Relaxed structures: Fe2PtPd

One point defect at a time was put into Fe2PtPd: Pd vacancy; Pt vacancy. The perfect cell has 32 atoms. Its lattice was held, and the atoms relaxed.

A neutral Pd vacancy in Fe2PtPd (I4/mmm), 32-atom cell, spin-polarized, relaxed in PBEsol (Quantum ESPRESSO):
{"group": "I4/mmm", "cell": {"a": 7.594, "c": 14.771}, "sites": [["Fe", "16n", 0, 0.2479, 0.3772], ["Fe", "16n", 0, 0.2492, 0.1252], ["Pd", "2a", 0, 0, 0], ["Pd", "4c", 0, 0.5, 0], ["Pd", "8f", 0.25, 0.25, 0.25], ["Pt", "4d", 0, 0.5, 0.25], ["Pt", "4e", 0, 0, 0.2533], ["Pt", "8h", 0.2451, 0.2451, 0.5]]}

A neutral Pt vacancy in Fe2PtPd (I4/mmm), 32-atom cell, spin-polarized, relaxed in PBEsol (Quantum ESPRESSO):
{"group": "I4/mmm", "cell": {"a": 7.594, "c": 14.771}, "sites": [["Fe", "16n", 0, 0.2482, 0.1238], ["Fe", "16n", 0, 0.2491, 0.3754], ["Pd", "4d", 0, 0.5, 0.25], ["Pd", "4e", 0, 0, 0.2474], ["Pd", "8h", 0.2433, 0.2433, 0], ["Pt", "2b", 0, 0, 0.5], ["Pt", "4c", 0, 0.5, 0], ["Pt", "8f", 0.25, 0.25, 0.25]]}
